Relaxed structures from a DFT study of interstitial W in BaTiO3 (P4mm)

They can include metastable forms and reference structures, such as a clean host or a free molecule. Learned potentials proposed many of the starting structures, and made any amorphous part.

A periodic cell (Ba12O36Ti12W, charge +6), relaxed in r2SCAN:
61
Lattice="-3.972 -7.944 -4.1134 3.972 -7.944 4.1134 -7.944 3.972 4.1134" pbc="T T T"
Ti -5.932 -5.945 -2.251
O -3.897 -9.819 -2.053
O -5.921 -7.896 -2.052
O -3.935 -5.951 -2.058
Ti -2.085 -5.824 -2.125
O -1.931 -3.946 -1.961
Ba -8.045 -4.084 -0.724
Ba -3.91 -7.872 -0.054
O -1.902 -13.864 -0.021
O -1.918 -9.858 0.015
O -5.972 -9.831 0.006
Ba -7.839 -7.781 0.001
Ba -3.991 -3.917 -0.047
O -9.886 -5.918 0.052
O -5.929 -5.821 0.135
Ba -0.015 -3.896 0.052
O -1.945 -1.917 0.111
O -2.019 -5.924 0.168
Ba -0.003 -7.91 0.44
O -6.41 -2.396 0.557
Ti -2.006 -9.897 1.8
Ti -5.975 -9.848 1.809
Ti -7.753 -3.698 1.769
Ti -9.899 -5.977 1.894
Ti -1.825 -1.882 1.927
O -1.947 -11.922 1.986
O -3.973 -9.903 1.97
Ti -5.826 -5.998 1.963
Ti -2.001 -5.823 1.983
O -7.868 -5.627 2.032
O -4.02 -1.949 2.027
O -5.969 -0.028 2.022
O -7.884 -9.845 2.062
O -5.949 -7.864 2.056
O -9.812 -7.823 2.062
O -3.97 -5.878 2.124
O 0.093 -5.872 2.096
O -9.63 -3.873 2.093
O -1.969 -3.907 2.096
O 0.01 -9.935 2.162
O -1.991 -8.007 2.17
Ti 2.052 -5.955 2.155
W -5.805 -1.814 2.261
O -6.037 -3.914 2.471
O -7.913 -2.015 2.503
Ba -7.853 -11.871 4.041
Ba -3.975 -7.976 4.034
Ba 0.042 -7.896 4.044
Ba 0.023 -3.922 3.965
Ba -7.887 -7.877 4.065
O -1.999 -5.967 4.142
Ba -3.948 -3.962 4.129
O -5.844 -1.858 4.116
O -5.825 -9.923 4.299
O -5.953 -5.966 4.277
Ti -2.09 -5.88 5.942
O 0.055 -6.023 6.026
O -2.042 -3.952 6.023
Ti -5.955 -5.99 6.089
O -3.928 -5.972 6.182
O -5.873 -3.873 6.215

A periodic cell (Ba12O36Ti12W, charge +3, atomic moments summing to 0.9 μB), relaxed in r2SCAN:
61
Lattice="-3.972 -7.944 -4.1134 3.972 -7.944 4.1134 -7.944 3.972 4.1134" pbc="T T T"
Ti -5.934 -5.969 -2.169
O -5.884 -7.869 -2.061
O -3.893 -9.858 -2.041
O -3.926 -5.93 -2.047
O -1.984 -3.931 -1.995
Ba -7.998 -3.974 -0.622
Ba -3.893 -7.907 -0.061
O -1.897 -13.836 0.004
O -5.95 -9.839 0.025
Ba -7.92 -7.862 -0.037
O -5.928 -5.917 0.036
Ba -3.962 -3.936 -0.048
Ba -0.01 -3.949 0.018
O -1.919 -9.863 0.084
O -9.881 -5.906 0.058
O -1.943 -1.947 0.113
O -1.958 -5.929 0.175
O -6.021 -2.035 0.229
Ba 0.011 -7.893 0.592
Ti -5.998 -9.867 1.853
Ti -1.992 -9.903 1.902
Ti -9.959 -5.973 1.908
Ti -5.878 -5.994 1.883
Ti -9.994 -1.893 1.905
O -1.928 -11.882 2.026
O -3.957 -9.864 2.002
O -7.915 -9.835 2.033
Ti -2.047 -5.865 2.004
Ti -7.755 -3.796 2.044
Ti -1.988 -1.946 1.953
O -9.847 -7.854 2.06
O -5.951 -7.886 2.056
O -3.949 -5.955 2.095
O 0.104 -5.862 2.147
O -7.877 -5.769 2.078
O -5.825 -4.004 2.11
O -9.738 -3.9 2.103
O -1.962 -3.927 2.114
O -7.988 -1.872 2.132
W -5.906 -1.923 2.099
O -3.914 -1.908 2.074
O -5.945 0.064 2.074
O 0.023 -9.909 2.186
O -1.978 -7.94 2.19
O 2.063 -7.836 2.153
Ti 2.031 -5.933 2.204
Ba -3.976 -7.94 4.047
Ba 0 -3.915 4.024
O -5.947 -1.964 4.012
Ba -7.884 -11.901 4.068
Ba 0.01 -7.923 4.133
Ba -7.908 -7.838 4.076
Ba -3.972 -3.952 4.122
O -5.939 -9.885 4.197
O -1.997 -5.936 4.18
O -5.947 -5.909 4.285
Ti -2.052 -5.963 6.007
Ti -5.916 -5.998 6.115
O 0.076 -5.969 6.076
O -2.037 -3.915 6.082
O -3.957 -5.94 6.213

A periodic cell (Ba12O36Ti12W, charge +3, atomic moments summing to 2.7 μB), relaxed in r2SCAN:
61
Lattice="-3.972 -7.944 -4.1134 3.972 -7.944 4.1134 -7.944 3.972 4.1134" pbc="T T T"
Ti -5.937 -5.951 -2.249
O -5.899 -7.89 -2.067
O -3.933 -9.869 -2.043
O -3.93 -5.933 -2.046
O -1.956 -3.95 -1.995
Ba -7.959 -3.962 -0.62
Ba -3.909 -7.894 -0.055
Ba -3.965 -3.924 -0.052
O -1.902 -13.85 0.008
O -5.951 -9.839 0.028
Ba -7.884 -7.834 -0.039
Ba -0.006 -3.945 0.007
O -1.928 -9.86 0.079
O -9.889 -5.9 0.05
O -5.919 -5.899 0.096
O -1.957 -1.959 0.119
O -1.97 -5.923 0.166
O -6.014 -2.016 0.222
Ba 0.025 -7.872 0.587
Ti -5.963 -9.874 1.848
Ti -1.973 -9.887 1.897
Ti -9.973 -5.993 1.905
Ti -5.835 -6.01 1.926
Ti -1.937 -1.919 1.948
Ti -10.011 -1.848 1.917
O -1.924 -11.886 2.009
O -3.963 -9.863 1.998
O -7.918 -9.843 2.038
Ti -1.996 -5.843 2.005
Ti -7.877 -3.901 2.045
O -9.866 -7.858 2.056
O -5.951 -7.885 2.07
O -3.956 -5.922 2.11
O 0.064 -5.869 2.148
O -7.916 -5.818 2.087
O -9.79 -3.924 2.109
O -1.978 -3.919 2.114
W -5.875 -1.897 2.113
O -3.957 -1.914 2.104
O -5.928 0.049 2.069
O 0.023 -9.915 2.162
O -1.984 -7.939 2.167
O -5.942 -3.963 2.162
O -7.941 -1.97 2.181
Ba -7.886 -11.881 4.046
Ba 0.009 -3.928 4.02
Ba -7.903 -7.85 4.078
Ba -3.961 -7.939 4.06
Ba 0.024 -7.904 4.106
Ba -3.951 -3.955 4.116
O -5.929 -1.932 4.103
O -5.923 -9.887 4.209
O -1.996 -5.929 4.177
O -5.94 -5.922 4.259
Ti -2.035 -5.95 6.019
O 0.064 -5.966 6.085
Ti -5.904 -5.929 6.105
O -2.02 -3.908 6.086
O -3.939 -5.955 6.213
Ti -5.878 -1.92 6.181
O -5.874 -3.949 6.255

A periodic cell (Ba26O78Ti26W, charge +4, atomic moments summing to 1.8 μB), relaxed in r2SCAN:
131
Lattice="11.9159 3.972 0 0 11.9159 -4.1134 3.972 0 12.3402" pbc="T T T"
O 5.904 13.852 -3.844
Ti 1.892 9.829 -2.169
Ti 6.061 9.815 -2.145
Ti 9.96 9.953 -2.145
Ti 9.947 13.903 -2.14
O 1.997 7.965 -2.004
O 5.937 7.954 -1.984
O 7.924 9.932 -1.991
O 11.917 9.947 -2.01
O 2.079 11.92 -1.975
Ti 3.977 11.924 -2.04
O 9.92 11.92 -1.989
O 7.935 13.914 -1.984
O 11.926 13.914 -2.006
O 3.958 10.028 -1.949
O 5.913 11.889 -1.918
Ba 7.957 3.986 -0.05
Ba 3.961 3.979 -0.05
Ba 7.958 7.932 -0.008
Ba 3.957 7.961 -0.004
Ba 11.877 7.964 -0.049
Ba 11.896 11.897 -0.007
O 1.996 1.981 0.08
O 5.949 5.945 0.132
O 9.933 5.946 0.106
O 1.986 5.953 0.108
O 9.92 9.924 0.112
Ba 7.953 11.879 0.054
O 9.926 13.903 0.103
O 1.977 9.933 0.167
O 5.942 9.925 0.172
Ba 3.957 11.915 0.634
Ti 1.865 2.089 1.927
Ti 9.866 5.93 1.949
Ti 1.982 5.979 1.942
Ti 9.933 13.886 1.943
Ti 5.928 5.99 1.964
Ti 1.925 9.896 2.008
Ti 5.989 9.861 2.014
Ti 9.95 9.892 1.958
W 6.019 2.054 2.131
O 1.984 3.952 2.094
O 5.961 3.963 2.128
O 9.938 3.968 2.114
O 3.965 5.945 2.109
O 7.953 5.941 2.103
O 11.943 5.938 2.092
O 1.965 7.92 2.116
O 5.961 7.919 2.12
O 9.939 7.927 2.095
O 7.938 9.903 2.123
O 11.917 9.913 2.092
O 9.918 11.915 2.097
O 11.897 13.886 2.114
O 3.939 1.946 2.173
O 3.962 9.885 2.192
O 5.99 11.959 2.169
Ba 7.954 11.887 4.031
O 5.938 1.978 4.06
Ba 11.932 3.977 4.111
Ba 3.932 7.919 4.091
Ba 7.957 7.917 4.089
Ba 11.909 7.93 4.08
Ba 11.904 11.891 4.077
Ba 3.928 3.98 4.16
Ba 7.978 4.002 4.156
O 5.952 5.945 4.226
O 9.943 5.956 4.228
O 5.938 9.888 4.189
O 9.955 9.899 4.188
O 13.886 9.913 4.235
Ba 3.932 11.907 4.175
O 9.941 13.929 4.163
O 13.863 13.88 4.248
O 1.982 1.981 4.288
Ti 5.898 9.863 6.007
Ti 9.959 9.858 6.012
Ti 9.951 13.913 5.962
Ti 9.905 5.939 6.064
Ti 5.934 5.959 6.059
Ti 13.814 6.014 6.128
O 7.945 9.877 6.129
Ti 13.878 9.945 6.07
O 5.912 11.933 6.116
O 9.965 11.943 6.135
Ti 13.866 13.901 6.074
O 7.931 2.011 6.202
O 5.975 3.977 6.206
O 9.94 3.988 6.211
O 3.968 5.953 6.22
O 7.95 5.977 6.22
O 11.909 5.977 6.247
O 5.939 7.94 6.212
O 9.945 7.952 6.216
O 13.884 7.952 6.248
O 3.966 9.913 6.211
O 11.906 9.926 6.217
O 13.876 11.913 6.233
O 11.893 13.919 6.236
O 4.012 2.039 6.281
Ti 5.971 2.026 6.314
O 13.856 3.967 6.313
Ba 7.923 11.894 7.624
Ba 3.928 4.01 8.21
Ba 7.961 4.008 8.197
Ba 11.916 3.987 8.201
Ba 3.94 7.924 8.173
Ba 7.945 7.948 8.178
Ba 11.914 7.949 8.202
Ba 3.96 11.914 8.173
Ba 11.904 11.9 8.181
O 5.963 2.039 8.265
O 5.957 5.966 8.347
O 5.959 9.935 8.349
O 9.924 5.969 8.362
O 13.887 5.978 8.354
O 9.908 9.945 8.372
O 13.88 9.944 8.357
O 13.884 13.898 8.367
Ti 5.898 2.029 10.174
Ti 5.965 5.938 10.173
Ti 9.914 5.919 10.189
Ti 13.855 5.981 10.192
O 3.996 2.011 10.309
O 7.95 2.037 10.251
O 5.95 3.977 10.317
O 9.931 3.974 10.344
O 13.904 3.973 10.341
O 7.936 5.962 10.343
O 11.908 5.97 10.345
O 13.894 7.949 10.343

A periodic cell (Ba26O78Ti26W, charge +6), relaxed in r2SCAN:
131
Lattice="11.9159 3.972 0 0 11.9159 -4.1134 3.972 0 12.3402" pbc="T T T"
O 5.519 13.447 -3.54
Ti 4.167 12.089 -2.31
Ti 1.964 9.869 -2.168
Ti 6.068 9.809 -2.064
Ti 9.979 9.958 -2.141
Ti 10.06 13.917 -2.141
O 2.05 8.018 -2.004
O 5.917 7.973 -1.987
O 7.921 9.986 -1.966
O 11.921 9.975 -2.01
O 3.996 10.206 -1.967
O 2.271 11.976 -2.024
O 9.934 11.962 -1.981
O 7.872 13.88 -2.037
O 11.965 13.978 -2.009
O 5.858 11.936 -1.571
Ba 7.979 4.015 -0.063
Ba 3.95 3.966 -0.048
Ba 7.963 7.942 -0.002
Ba 3.949 7.967 0.004
Ba 11.891 7.96 -0.048
Ba 11.921 11.913 -0.008
O 2.057 1.965 0.12
O 1.994 5.944 0.103
O 9.927 5.938 0.112
O 5.952 5.951 0.134
O 9.941 9.922 0.115
O 1.982 9.957 0.147
Ba 8.009 11.869 0.092
O 9.916 13.909 0.093
O 5.934 9.888 0.156
Ba 3.897 11.906 0.481
Ti 1.968 5.996 1.935
Ti 9.931 13.904 1.938
Ti 1.857 2.09 1.974
Ti 9.852 5.951 1.951
Ti 5.906 6.086 1.966
Ti 1.921 9.933 1.999
Ti 5.957 9.936 1.995
Ti 9.954 9.908 1.956
O 2.025 3.937 2.111
O 5.925 3.902 2.066
O 9.906 3.941 2.129
O 3.992 5.927 2.109
O 7.943 5.907 2.108
O 11.953 5.895 2.089
O 1.975 7.907 2.101
O 5.955 7.919 2.115
O 9.942 7.9 2.09
O 7.942 9.902 2.106
O 11.936 9.89 2.087
O 5.963 11.937 2.122
O 9.937 11.9 2.092
O 11.9 13.883 2.099
O 3.956 9.899 2.161
W 6.081 2.117 2.292
O 3.979 1.895 2.492
Ba 7.945 11.88 3.991
O 6.014 2.07 4.149
Ba 11.923 3.989 4.133
Ba 3.906 7.923 4.077
Ba 7.955 7.924 4.076
Ba 11.913 7.942 4.085
O 5.91 9.877 4.142
Ba 3.904 11.911 4.14
Ba 11.912 11.894 4.064
O 9.936 13.922 4.136
Ba 3.892 4.028 4.209
Ba 8.028 4.056 4.209
O 5.95 5.923 4.214
O 9.956 5.975 4.244
O 9.966 9.898 4.171
O 1.934 1.983 4.294
O 13.877 9.927 4.253
O 13.838 13.882 4.254
Ti 5.85 9.828 5.948
Ti 9.914 13.882 5.914
Ti 9.967 9.875 5.983
O 5.87 11.929 6.048
Ti 5.936 5.96 6.051
Ti 9.926 5.966 6.08
Ti 13.816 6.029 6.134
O 7.928 9.853 6.061
Ti 13.872 9.974 6.087
O 9.921 11.941 6.13
Ti 13.842 13.904 6.077
O 7.931 1.998 6.21
O 5.963 3.981 6.224
O 9.94 3.988 6.21
O 3.961 5.966 6.228
O 7.947 5.984 6.22
O 5.926 7.939 6.186
O 9.945 7.969 6.237
O 3.948 9.909 6.193
O 11.887 9.94 6.231
O 13.861 11.921 6.245
O 4.007 2.021 6.252
Ti 5.948 2.039 6.324
O 13.853 3.955 6.299
O 11.903 5.983 6.271
O 13.877 7.952 6.255
O 11.852 13.915 6.278
Ba 7.781 11.775 7.521
Ba 3.924 4.025 8.213
Ba 7.956 4.016 8.19
Ba 11.908 3.991 8.202
Ba 3.957 7.936 8.175
Ba 7.955 7.952 8.167
Ba 11.9 7.971 8.218
Ba 11.888 11.903 8.19
O 5.95 2.038 8.253
O 5.964 5.985 8.354
O 9.918 5.962 8.383
O 13.886 5.988 8.353
O 5.961 9.94 8.35
O 13.872 9.963 8.364
O 13.897 13.916 8.374
O 9.862 10.06 8.456
Ti 5.887 2.042 10.155
O 7.943 2.01 10.249
Ti 5.983 5.942 10.173
Ti 9.91 5.898 10.208
Ti 13.846 5.988 10.184
O 3.999 2.023 10.317
O 5.955 3.981 10.306
O 13.89 3.981 10.338
O 11.906 5.977 10.35
O 13.89 7.973 10.341
O 9.917 3.955 10.377
O 7.935 5.963 10.351
Ba 3.962 0.016 12.265

A periodic cell (Ba26O78Ti26W, charge +3, atomic moments summing to 0.9 μB), relaxed in r2SCAN:
131
Lattice="11.9159 3.972 0 0 11.9159 -4.1134 3.972 0 12.3402" pbc="T T T"
O 5.898 13.845 -3.847
Ti 1.927 9.875 -2.168
Ti 6.032 9.84 -2.142
Ti 9.929 9.961 -2.135
Ti 9.912 13.91 -2.134
O 5.933 7.946 -1.978
O 2.025 7.984 -2.003
O 7.95 9.89 -1.986
O 11.933 9.945 -2.003
O 2.135 11.945 -1.976
O 9.935 11.907 -1.987
Ti 4.106 12.049 -2.02
O 7.974 13.915 -1.981
O 11.959 13.932 -2.003
O 3.988 10.083 -1.946
O 6.043 11.853 -1.94
Ba 3.962 3.973 -0.043
Ba 7.945 3.973 -0.034
Ba 7.95 7.93 -0.002
Ba 3.961 7.962 0
Ba 11.883 7.961 -0.043
Ba 11.908 11.905 -0.016
O 1.991 1.979 0.069
O 5.947 5.942 0.136
O 9.936 5.942 0.104
O 1.986 5.957 0.105
O 9.924 9.924 0.114
Ba 7.954 11.874 0.056
O 9.935 13.904 0.105
O 1.982 9.933 0.189
O 5.94 9.925 0.18
Ba 3.928 11.877 0.643
Ti 1.89 2.059 1.921
Ti 1.991 5.951 1.941
Ti 9.927 13.88 1.947
Ti 5.935 5.936 1.972
Ti 9.881 5.924 1.951
Ti 5.988 9.827 2.024
Ti 1.918 9.871 2.032
Ti 9.96 9.888 1.961
W 5.988 2.017 2.133
O 3.905 2.07 2.149
O 1.947 3.973 2.092
O 5.965 3.997 2.132
O 9.951 3.976 2.116
O 7.967 5.95 2.104
O 11.947 5.932 2.095
O 3.951 5.952 2.109
O 1.956 7.923 2.128
O 5.961 7.921 2.128
O 9.945 7.932 2.096
O 7.935 9.906 2.131
O 11.904 9.928 2.096
O 9.913 11.921 2.102
O 11.892 13.888 2.127
O 3.96 9.877 2.211
O 5.982 11.973 2.17
Ba 7.949 11.883 4.039
O 5.924 1.963 4.058
Ba 7.968 3.99 4.143
Ba 11.943 3.972 4.11
Ba 3.932 7.908 4.095
Ba 7.958 7.908 4.09
Ba 11.914 7.92 4.078
Ba 11.899 11.887 4.086
Ba 3.925 3.975 4.157
O 5.95 5.945 4.233
O 9.943 5.949 4.231
O 5.938 9.884 4.194
O 9.956 9.896 4.194
O 13.885 9.909 4.247
Ba 3.929 11.901 4.182
O 9.934 13.924 4.177
O 1.985 1.978 4.301
O 13.858 13.873 4.259
Ti 5.894 9.846 6.014
Ti 9.957 9.854 6.02
Ti 9.936 13.909 5.98
Ti 5.93 5.939 6.069
Ti 9.903 5.931 6.068
Ti 13.812 6.004 6.139
O 7.944 9.864 6.131
Ti 13.877 9.94 6.083
O 5.908 11.932 6.118
O 9.955 11.931 6.149
Ti 13.859 13.897 6.09
O 7.93 2.014 6.2
O 5.971 3.981 6.206
O 9.938 3.986 6.216
O 3.969 5.952 6.229
O 7.951 5.974 6.224
O 5.939 7.939 6.219
O 9.945 7.947 6.221
O 3.966 9.906 6.216
O 11.905 9.921 6.225
O 13.879 11.904 6.244
O 11.891 13.908 6.247
O 4.011 2.033 6.281
Ti 5.958 2.002 6.319
O 13.85 3.969 6.33
O 11.907 5.975 6.253
O 13.884 7.947 6.259
Ba 7.898 11.863 7.636
Ba 3.928 4.007 8.222
Ba 7.955 4.003 8.206
Ba 11.911 3.985 8.212
Ba 3.947 7.932 8.199
Ba 7.943 7.943 8.188
Ba 11.908 7.945 8.215
Ba 3.959 11.906 8.183
Ba 11.899 11.901 8.195
O 5.963 2.038 8.267
O 5.973 9.944 8.342
O 5.96 5.968 8.35
O 9.921 5.963 8.369
O 13.886 5.972 8.36
O 9.91 9.933 8.37
O 13.884 9.939 8.362
O 13.891 13.895 8.367
Ti 5.894 2.023 10.185
Ti 9.903 5.933 10.201
Ti 5.951 5.95 10.182
Ti 13.85 5.986 10.202
O 3.997 2.001 10.314
O 7.949 2.024 10.264
O 5.955 3.974 10.319
O 7.941 5.956 10.35
O 9.93 3.964 10.352
O 13.903 3.959 10.351
O 11.909 5.962 10.354
O 13.908 7.93 10.351

A periodic cell (Ba26O78Ti26W, charge +5, atomic moments summing to 0.9 μB), relaxed in r2SCAN:
131
Lattice="11.9159 3.972 0 0 11.9159 -4.1134 3.972 0 12.3402" pbc="T T T"
O 5.53 13.457 -3.574
Ti 4.255 12.18 -2.328
Ti 1.997 9.901 -2.177
Ti 6.047 9.816 -2.084
Ti 9.961 9.959 -2.139
Ti 10.047 13.918 -2.14
O 2.058 8.028 -2.007
O 5.917 7.967 -1.986
O 7.932 9.962 -1.97
O 11.926 9.973 -2.009
O 4.017 10.204 -1.989
O 2.27 11.997 -2.048
O 9.94 11.954 -1.983
O 7.888 13.898 -2.037
O 11.968 13.981 -2.013
O 5.947 11.892 -1.585
Ba 3.958 3.958 -0.038
Ba 7.968 4.001 -0.047
Ba 7.957 7.939 -0.003
Ba 3.951 7.965 -0.001
Ba 11.89 7.96 -0.048
Ba 11.927 11.919 -0.017
O 2.042 1.979 0.079
O 1.993 5.947 0.098
O 5.951 5.948 0.134
O 9.928 5.935 0.109
O 9.941 9.921 0.116
O 1.983 9.956 0.149
Ba 8.011 11.868 0.089
O 9.921 13.907 0.094
O 5.937 9.87 0.169
Ba 3.895 11.893 0.448
Ti 1.871 2.068 1.943
Ti 9.858 5.944 1.949
Ti 1.967 5.979 1.931
Ti 9.931 13.899 1.939
Ti 5.907 6.057 1.968
Ti 1.926 9.924 2
Ti 5.957 9.92 1.996
Ti 9.954 9.903 1.958
O 2.006 3.946 2.096
O 5.949 3.913 2.066
O 9.921 3.951 2.127
O 3.984 5.927 2.108
O 7.954 5.917 2.107
O 11.958 5.897 2.083
O 1.973 7.908 2.101
O 5.954 7.907 2.124
O 9.948 7.905 2.09
O 7.943 9.9 2.112
O 11.932 9.897 2.086
O 5.96 11.936 2.123
O 9.937 11.9 2.098
O 11.9 13.883 2.102
O 3.954 9.899 2.16
W 6.058 2.088 2.3
O 3.937 1.981 2.479
Ba 7.941 11.877 3.997
Ba 11.931 3.986 4.122
Ba 3.906 7.915 4.076
Ba 7.954 7.916 4.076
Ba 11.918 7.933 4.078
O 5.908 9.872 4.144
Ba 3.905 11.907 4.138
Ba 11.91 11.889 4.066
O 9.936 13.918 4.143
O 5.996 2.051 4.165
Ba 3.891 4.024 4.202
Ba 8.016 4.037 4.188
O 5.949 5.92 4.215
O 9.956 5.967 4.241
O 9.968 9.892 4.174
O 1.925 1.984 4.312
O 13.875 9.925 4.257
O 13.836 13.876 4.256
Ti 9.907 13.873 5.924
Ti 5.849 9.82 5.952
Ti 9.967 9.866 5.991
O 5.862 11.927 6.047
Ti 5.935 5.946 6.053
Ti 9.927 5.956 6.077
Ti 13.818 6.02 6.137
O 7.927 9.84 6.061
Ti 13.869 9.968 6.093
O 9.919 11.932 6.129
Ti 13.84 13.901 6.082
O 7.933 1.995 6.211
O 5.96 3.982 6.224
O 9.938 3.982 6.21
O 3.961 5.965 6.233
O 7.946 5.978 6.218
O 5.923 7.935 6.186
O 9.947 7.959 6.234
O 3.944 9.901 6.193
O 11.89 9.935 6.23
O 4.003 2.015 6.253
Ti 5.942 2.021 6.317
O 13.857 3.954 6.298
O 11.898 5.975 6.278
O 13.877 7.952 6.264
O 13.859 11.917 6.251
O 11.851 13.908 6.281
Ba 7.77 11.76 7.535
Ba 3.925 4.022 8.217
Ba 7.95 4.008 8.191
Ba 11.907 3.986 8.206
Ba 3.961 7.938 8.186
Ba 7.953 7.948 8.17
Ba 11.899 7.963 8.221
Ba 11.883 11.908 8.205
O 5.947 2.034 8.251
O 5.957 9.936 8.336
O 5.966 5.985 8.354
O 9.915 5.955 8.383
O 13.884 5.98 8.36
O 9.888 10.03 8.427
O 13.873 9.96 8.366
O 13.899 13.913 8.373
Ti 5.885 2.041 10.165
O 7.94 2.005 10.245
Ti 5.977 5.949 10.175
Ti 9.908 5.898 10.208
Ti 13.847 5.986 10.191
O 3.992 2.02 10.315
O 5.954 3.98 10.301
O 13.888 3.972 10.341
O 13.894 7.964 10.343
O 9.916 3.95 10.379
O 7.936 5.959 10.354
O 11.904 5.972 10.352
Ba 3.962 0.009 12.268

A periodic cell (Ba12O36Ti12W, charge +5, atomic moments summing to 0.9 μB), relaxed in r2SCAN:
61
Lattice="-3.972 -7.944 -4.1134 3.972 -7.944 4.1134 -7.944 3.972 4.1134" pbc="T T T"
Ti -6.002 -5.865 -2.133
O -3.974 -5.892 -2.106
O -7.908 -5.963 -2.044
Ba -4.008 -7.894 -0.078
Ba -0.611 -7.915 -0.137
O -1.981 -13.835 -0.031
Ba -3.912 -11.849 -0.048
Ba -7.885 -7.931 -0.036
O -5.946 -5.907 0.041
Ba -3.956 -3.959 -0.034
Ba -7.946 -3.938 -0.046
O -1.975 -1.947 -0.023
O -2.066 -9.952 0.116
O -5.862 -9.816 0.083
O -2.056 -5.876 0.059
O -5.957 -1.995 0.147
Ti -9.881 -5.934 1.807
Ti -10.062 -1.955 1.845
Ti -1.95 -9.891 1.944
Ti -5.877 -5.981 1.899
Ti -1.912 -5.905 1.913
O -10.015 -3.916 1.936
Ti -1.837 -1.878 1.909
Ti -5.843 -9.817 1.994
O -8.017 -5.895 2.035
O -0.026 -5.948 2.015
O -1.919 -3.914 2.001
W -5.952 -1.898 1.978
O -0.007 -1.94 1.996
O -1.981 0.014 2.014
O -5.901 -11.902 2.093
O -2.013 -11.922 2.086
O -3.997 -9.883 2.14
O -0.034 -9.909 2.081
O -5.963 -7.871 2.078
O -2.036 -7.924 2.088
O -4.017 -5.88 2.078
O -7.867 -1.97 2.064
O -4.05 -1.987 2.062
O -5.944 -0.057 2.106
Ti 2.046 -10.035 2.163
Ti 2.073 -5.796 2.171
O -5.984 -3.923 2.245
Ba 0.025 -7.879 4.015
Ba -3.366 -3.892 4.035
O -5.965 -9.839 4.135
Ba -7.926 -7.817 4.074
Ba -3.966 -7.833 4.059
O -5.943 -2.055 4.08
Ba -7.928 -0.022 4.099
O -5.945 1.978 4.1
O -1.917 -5.975 4.246
O -5.969 -5.847 4.166
Ti -5.959 -3.989 4.252
Ti -1.941 -5.847 6.103
O -5.966 -3.929 6.107
O -5.975 0.034 6.129
O -5.943 -7.908 6.169
O -3.977 -5.939 6.182
O -4.004 -1.939 6.155
Ba -3.961 -3.91 8.125

A periodic cell (Ba26O78Ti26W, charge +5, atomic moments summing to 0.9 μB), relaxed in r2SCAN:
131
Lattice="11.9159 3.972 0 0 11.9159 -4.1134 3.972 0 12.3402" pbc="T T T"
O 5.97 13.862 -3.899
Ti 6.03 9.835 -2.154
Ti 2.04 9.896 -2.242
Ti 10.009 9.904 -2.195
Ti 10.087 13.953 -2.204
O 10.017 11.943 -2.068
O 1.921 11.95 -2.101
O 11.933 13.934 -2.051
O 0.021 5.965 -2.018
O 1.992 7.975 -2.039
O 5.962 7.984 -1.972
O 3.926 9.974 -2.011
O 7.947 9.976 -1.988
O 7.868 13.878 -1.966
O 5.954 11.948 -1.799
Ba 3.946 4.014 -0.042
Ba 7.992 4.007 -0.049
Ba 3.975 7.982 -0.006
Ba 7.979 7.986 -0.005
Ba 11.918 7.976 -0.038
Ba 3.349 11.927 -0.034
Ba 8.589 11.932 -0.007
Ba 12.031 11.916 -0.007
O 2 2.015 0.054
O 2.013 5.969 0.148
O 9.924 5.982 0.123
O 5.945 10.006 0.114
O 5.968 5.948 0.177
O 1.915 9.878 0.186
O 10.015 9.878 0.186
Ti 5.966 11.863 0.18
O 10.032 13.964 0.167
Ti 1.855 2.034 1.908
W 5.967 2.046 2.041
Ti 2.029 5.96 1.988
Ti 5.957 6.027 2
Ti 9.882 5.987 1.957
Ti 10.049 9.907 2.048
O 5.935 11.91 2.04
Ti 10.043 13.967 2.046
O 4.061 1.967 2.137
O 2.029 3.943 2.102
O 9.921 3.967 2.106
O 4.011 5.929 2.144
O 7.939 5.939 2.132
O 11.921 5.984 2.075
O 5.958 7.94 2.126
Ti 2.018 9.902 2.054
O 3.953 9.919 2.137
O 7.899 9.919 2.132
O 5.972 3.899 2.174
O 1.997 7.91 2.16
O 9.919 7.921 2.161
Ti 6.019 9.828 2.238
O 11.947 9.886 2.159
O 9.984 11.881 2.162
O 11.908 13.891 2.196
Ba 11.859 3.995 4.113
Ba 11.929 7.944 4.131
Ba 3.952 11.935 4.104
Ba 7.987 11.921 4.11
Ba 11.952 11.902 4.127
O 5.954 1.891 4.156
Ba 3.939 3.98 4.175
Ba 8.008 3.987 4.176
O 5.977 5.952 4.229
Ba 3.949 7.929 4.15
Ba 8.004 7.927 4.157
O 5.966 9.938 4.155
O 9.945 9.931 4.246
O 9.933 13.915 4.222
O 13.905 13.903 4.244
O 1.911 2.052 4.267
O 9.949 5.95 4.265
O 13.92 9.91 4.256
Ti 9.949 13.884 6.035
Ti 5.979 6.033 6.07
Ti 9.964 5.992 6.107
Ti 9.956 9.936 6.088
Ti 13.91 9.938 6.094
Ti 5.968 9.965 6.134
Ti 13.904 13.911 6.085
O 3.955 1.989 6.222
O 7.903 1.976 6.223
O 5.965 3.961 6.215
O 3.994 5.959 6.231
O 7.947 5.958 6.241
Ti 13.893 6.015 6.151
O 5.976 7.96 6.19
O 4.003 9.945 6.202
O 7.94 9.948 6.211
O 11.916 9.946 6.243
O 5.974 11.928 6.184
O 9.936 11.942 6.237
O 13.913 11.931 6.238
O 11.91 13.918 6.24
Ti 6.006 2.129 6.343
O 9.942 3.969 6.276
O 13.857 3.969 6.263
O 11.897 5.977 6.274
O 9.931 7.96 6.252
O 13.898 7.958 6.268
Ba 3.971 4 8.227
Ba 7.986 4.018 8.239
Ba 11.942 3.999 8.232
Ba 3.989 7.941 8.178
Ba 7.977 7.943 8.194
Ba 11.929 7.949 8.215
Ba 7.935 11.911 8.191
Ba 11.974 11.904 8.2
O 5.973 2 8.265
O 5.983 5.971 8.337
O 13.905 5.984 8.349
O 5.972 9.932 8.252
O 13.92 9.931 8.327
O 13.91 13.937 8.316
O 9.938 5.971 8.384
O 9.937 9.978 8.373
Ti 5.968 2.02 10.245
Ti 9.953 5.916 10.206
Ti 5.997 5.969 10.16
Ti 13.902 5.968 10.191
O 4.007 2.01 10.319
O 7.951 2.003 10.337
O 5.98 3.977 10.309
O 13.91 4.001 10.328
O 13.912 7.971 10.332
O 9.935 3.984 10.377
O 7.951 5.988 10.355
O 11.923 5.989 10.36
Ba 3.971 0.031 12.277
